Relaxed structures: RuCo2NiPtAl5

In RuCo2NiPtAl5, every Pt atom was replaced by Cu, Rh or Ir. Each began in the structure of RuCo2NiPtAl5, and the atoms and the lattice relaxed within its symmetry.

RuCo2NiPtAl5 (Amm2), relaxed in r2SCAN+rVV10:
{"group": "Amm2", "cell": {"a": 3.046, "b": 4.032, "c": 20.147}, "sites": [["Al", "2b", 0.5, 0, 0.1031], ["Al", "2b", 0.5, 0, 0.3026], ["Al", "2b", 0.5, 0, 0.4975], ["Al", "2b", 0.5, 0, 0.7023], ["Al", "2b", 0.5, 0, 0.8944], ["Co", "2a", 0, 0, 0.4003], ["Co", "2a", 0, 0, 0.8021], ["Ni", "2a", 0, 0, 0.5974], ["Pt", "2a", 0, 0, 0.9993], ["Ru", "2a", 0, 0, 0.2009]]}

RuCo2NiPtAl5 (Amm2), relaxed in HSE06:
{"group": "Amm2", "cell": {"a": 3.035, "b": 4.036, "c": 20.169}, "sites": [["Al", "2b", 0.5, 0, 0.1035], ["Al", "2b", 0.5, 0, 0.3022], ["Al", "2b", 0.5, 0, 0.4965], ["Al", "2b", 0.5, 0, 0.7034], ["Al", "2b", 0.5, 0, 0.8944], ["Co", "2a", 0, 0, 0.4002], ["Co", "2a", 0, 0, 0.8026], ["Ni", "2a", 0, 0, 0.5971], ["Pt", "2a", 0, 0, 0.9995], ["Ru", "2a", 0, 0, 0.2006]]}

RuCo2CuNiAl5 (Amm2), relaxed in PBEsol:
{"group": "Amm2", "cell": {"a": 2.912, "b": 4.066, "c": 20.413}, "sites": [["Al", "2b", 0.5, 0, 0.1007], ["Al", "2b", 0.5, 0, 0.3025], ["Al", "2b", 0.5, 0, 0.4986], ["Al", "2b", 0.5, 0, 0.7019], ["Al", "2b", 0.5, 0, 0.8964], ["Co", "2a", 0, 0, 0.4005], ["Co", "2a", 0, 0, 0.802], ["Cu", "2a", 0, 0, 0.9979], ["Ni", "2a", 0, 0, 0.5988], ["Ru", "2a", 0, 0, 0.2007]]}

RuCo2CuNiAl5 (Amm2), relaxed in HSE06:
{"group": "Amm2", "cell": {"a": 2.903, "b": 4.066, "c": 20.456}, "sites": [["Al", "2b", 0.5, 0, 0.102], ["Al", "2b", 0.5, 0, 0.3017], ["Al", "2b", 0.5, 0, 0.4985], ["Al", "2b", 0.5, 0, 0.7023], ["Al", "2b", 0.5, 0, 0.8956], ["Co", "2a", 0, 0, 0.3996], ["Co", "2a", 0, 0, 0.8027], ["Cu", "2a", 0, 0, 0.997], ["Ni", "2a", 0, 0, 0.5993], ["Ru", "2a", 0, 0, 0.2013]]}

RuCo2NiRhAl5 (Amm2), spin-polarized, relaxed in PBEsol:
{"group": "Amm2", "cell": {"a": 2.949, "b": 4.065, "c": 20.308}, "sites": [["Al", "2b", 0.5, 0, 0.1013], ["Al", "2b", 0.5, 0, 0.3023], ["Al", "2b", 0.5, 0, 0.4971], ["Al", "2b", 0.5, 0, 0.7029], ["Al", "2b", 0.5, 0, 0.8962], ["Co", "2a", 0, 0, 0.3994], ["Co", "2a", 0, 0, 0.802], ["Ni", "2a", 0, 0, 0.5986], ["Rh", "2a", 0, 0, 0.0001], ["Ru", "2a", 0, 0, 0.2001]]}

RuCo2NiRhAl5 (Amm2), spin-polarized, relaxed in HSE06 (doubtful):
{"group": "Amm2", "cell": {"a": 2.951, "b": 4.08, "c": 20.464}, "sites": [["Al", "2b", 0.5, 0, 0.1018], ["Al", "2b", 0.5, 0, 0.3014], ["Al", "2b", 0.5, 0, 0.497], ["Al", "2b", 0.5, 0, 0.704], ["Al", "2b", 0.5, 0, 0.8955], ["Co", "2a", 0, 0, 0.3998], ["Co", "2a", 0, 0, 0.8008], ["Ni", "2a", 0, 0, 0.5991], ["Rh", "2a", 0, 0, 0.002], ["Ru", "2a", 0, 0, 0.1987]]}

RuCo2NiIrAl5 (Amm2), spin-polarized, relaxed in PBEsol:
{"group": "Amm2", "cell": {"a": 2.941, "b": 4.083, "c": 20.382}, "sites": [["Al", "2b", 0.5, 0, 0.1021], ["Al", "2b", 0.5, 0, 0.3024], ["Al", "2b", 0.5, 0, 0.4971], ["Al", "2b", 0.5, 0, 0.7028], ["Al", "2b", 0.5, 0, 0.8955], ["Co", "2a", 0, 0, 0.3993], ["Co", "2a", 0, 0, 0.8018], ["Ir", "2a", 0, 0, 0.9998], ["Ni", "2a", 0, 0, 0.5987], ["Ru", "2a", 0, 0, 0.2006]]}

RuCo2NiIrAl5 (Amm2), spin-polarized, relaxed in r2SCAN+rVV10:
{"group": "Amm2", "cell": {"a": 2.949, "b": 4.075, "c": 20.354}, "sites": [["Al", "2b", 0.5, 0, 0.102], ["Al", "2b", 0.5, 0, 0.3023], ["Al", "2b", 0.5, 0, 0.497], ["Al", "2b", 0.5, 0, 0.703], ["Al", "2b", 0.5, 0, 0.8955], ["Co", "2a", 0, 0, 0.3993], ["Co", "2a", 0, 0, 0.8017], ["Ir", "2a", 0, 0, 0.0001], ["Ni", "2a", 0, 0, 0.5987], ["Ru", "2a", 0, 0, 0.2003]]}

RuCo2NiIrAl5 (Amm2), spin-polarized, relaxed in HSE06:
{"group": "Amm2", "cell": {"a": 2.95, "b": 4.091, "c": 20.509}, "sites": [["Al", "2b", 0.5, 0, 0.1025], ["Al", "2b", 0.5, 0, 0.3016], ["Al", "2b", 0.5, 0, 0.4963], ["Al", "2b", 0.5, 0, 0.7041], ["Al", "2b", 0.5, 0, 0.8952], ["Co", "2a", 0, 0, 0.3996], ["Co", "2a", 0, 0, 0.8006], ["Ir", "2a", 0, 0, 0.0019], ["Ni", "2a", 0, 0, 0.5992], ["Ru", "2a", 0, 0, 0.1991]]}
